Relaxed structures: Co6SiGe3

A uniaxial stress strained Co6SiGe3 along [001]. Positive strain is tensile. Indices refer to the conventional cell of the ordered crystal (Cm). On the hexagonal axes of the simpler crystal in which Ge and Si aren't told apart, [001] is of the type <10-10>. The atoms and the rest of the lattice relaxed, so that the only stress is the imposed one.

Co6SiGe3 (Cm), -1.2% uniaxial strain along [001], relaxed in r2SCAN (VASP):
{"group": "Cm", "cell": {"a": 11.653, "b": 3.839, "c": 6.549, "beta": 124.16}, "sites": [["Co", "2a", 0.0024, 0.5, 0.5048], ["Co", "2a", 0.0034, 0, 0.0016], ["Co", "2a", 0.1609, 0, 0.8351], ["Co", "2a", 0.1612, 0.5, 0.3217], ["Co", "2a", 0.3317, 0.5, 0.1638], ["Co", "2a", 0.3412, 0, 0.6736], ["Ge", "2a", 0.1025, 0, 0.4366], ["Ge", "2a", 0.3999, 0, 0.068], ["Ge", "2a", 0.4004, 0.5, 0.5662], ["Si", "2a", 0.0964, 0.5, 0.9286]]}

Co6SiGe3 (Cm), -1.2% uniaxial strain along [001], relaxed in PBEsol (VASP):
{"group": "Cm", "cell": {"a": 11.633, "b": 3.834, "c": 6.538, "beta": 124.16}, "sites": [["Co", "2a", 0.0026, 0.5, 0.5049], ["Co", "2a", 0.0035, 0, 0.002], ["Co", "2a", 0.161, 0, 0.8355], ["Co", "2a", 0.1613, 0.5, 0.3219], ["Co", "2a", 0.3317, 0.5, 0.1636], ["Co", "2a", 0.3408, 0, 0.6729], ["Ge", "2a", 0.1019, 0, 0.4362], ["Ge", "2a", 0.4003, 0, 0.0683], ["Ge", "2a", 0.4007, 0.5, 0.5666], ["Si", "2a", 0.0961, 0.5, 0.9282]]}

Co6SiGe3 (Cm), -2.4% uniaxial strain along [001], relaxed in r2SCAN (VASP):
{"group": "Cm", "cell": {"a": 11.63, "b": 3.854, "c": 6.469, "beta": 123.66}, "sites": [["Co", "2a", 0.0027, 0.5, 0.5051], ["Co", "2a", 0.0031, 0, 0.0018], ["Co", "2a", 0.1613, 0, 0.8364], ["Co", "2a", 0.1617, 0.5, 0.3231], ["Co", "2a", 0.331, 0.5, 0.1618], ["Co", "2a", 0.3408, 0, 0.672], ["Ge", "2a", 0.1029, 0, 0.4367], ["Ge", "2a", 0.3998, 0, 0.0684], ["Ge", "2a", 0.4003, 0.5, 0.5662], ["Si", "2a", 0.0964, 0.5, 0.9286]]}

Co6SiGe3 (Cm), -2.4% uniaxial strain along [001], relaxed in PBEsol (VASP):
{"group": "Cm", "cell": {"a": 11.608, "b": 3.85, "c": 6.459, "beta": 123.66}, "sites": [["Co", "2a", 0.0029, 0.5, 0.5052], ["Co", "2a", 0.0032, 0, 0.0021], ["Co", "2a", 0.1615, 0, 0.837], ["Co", "2a", 0.1617, 0.5, 0.3234], ["Co", "2a", 0.3311, 0.5, 0.1615], ["Co", "2a", 0.3403, 0, 0.6711], ["Ge", "2a", 0.1022, 0, 0.4363], ["Ge", "2a", 0.4003, 0, 0.0686], ["Ge", "2a", 0.4007, 0.5, 0.5665], ["Si", "2a", 0.0961, 0.5, 0.9283]]}

Co6SiGe3 (Cm), -3.6% uniaxial strain along [001], relaxed in r2SCAN (VASP):
{"group": "Cm", "cell": {"a": 11.612, "b": 3.868, "c": 6.39, "beta": 123.13}, "sites": [["Co", "2a", 0.1597, 0.5, 0.3297], ["Co", "2a", 0.1698, 0, 0.8404], ["Co", "2a", 0.3378, 0, 0.6753], ["Co", "2a", 0.3382, 0.5, 0.162], ["Co", "2a", 0.4971, 0, 0.4947], ["Co", "2a", 0.4972, 0.5, 0.9981], ["Ge", "2a", 0.0998, 0, 0.434], ["Ge", "2a", 0.1004, 0.5, 0.9314], ["Ge", "2a", 0.3966, 0.5, 0.5631], ["Si", "2a", 0.4035, 0, 0.0714]]}

Co6SiGe3 (Cm), -3.6% uniaxial strain along [001], relaxed in PBEsol (VASP):
{"group": "Cm", "cell": {"a": 11.587, "b": 3.865, "c": 6.38, "beta": 123.12}, "sites": [["Co", "2a", 0.0029, 0, 0.0022], ["Co", "2a", 0.0032, 0.5, 0.5055], ["Co", "2a", 0.162, 0, 0.8388], ["Co", "2a", 0.1623, 0.5, 0.3251], ["Co", "2a", 0.3302, 0.5, 0.1591], ["Co", "2a", 0.3398, 0, 0.6693], ["Ge", "2a", 0.1027, 0, 0.4366], ["Ge", "2a", 0.4001, 0, 0.0688], ["Ge", "2a", 0.4006, 0.5, 0.5662], ["Si", "2a", 0.0961, 0.5, 0.9284]]}

Co6SiGe3 (Cm), -3.6% uniaxial strain along [001], other dimensions held, relaxed in r2SCAN (VASP):
{"group": "Cm", "cell": {"a": 11.536, "b": 3.824, "c": 6.39, "beta": 123.58}, "sites": [["Co", "2a", 0.0028, 0.5, 0.5005], ["Co", "2a", 0.0029, 0, 0.0041], ["Co", "2a", 0.1621, 0, 0.4861], ["Co", "2a", 0.1626, 0.5, 0.0003], ["Co", "2a", 0.3304, 0.5, 0.5005], ["Co", "2a", 0.3397, 0, 0.0095], ["Ge", "2a", 0.1022, 0, 0.7681], ["Ge", "2a", 0.4004, 0, 0.7322], ["Ge", "2a", 0.401, 0.5, 0.2355], ["Si", "2a", 0.0958, 0.5, 0.2633]]}

Co6SiGe3 (Cm), -3.6% uniaxial strain along [001], other dimensions held, relaxed in PBEsol (VASP):
{"group": "Cm", "cell": {"a": 11.518, "b": 3.817, "c": 6.38, "beta": 123.58}, "sites": [["Co", "2a", 0.1608, 0.5, 0.9906], ["Co", "2a", 0.1697, 0, 0.4992], ["Co", "2a", 0.3373, 0, 0.9999], ["Co", "2a", 0.3376, 0.5, 0.5142], ["Co", "2a", 0.4969, 0.5, 0.9959], ["Co", "2a", 0.497, 0, 0.4992], ["Ge", "2a", 0.0986, 0, 0.764], ["Ge", "2a", 0.0991, 0.5, 0.2669], ["Ge", "2a", 0.3984, 0.5, 0.233], ["Si", "2a", 0.4044, 0, 0.7371]]}
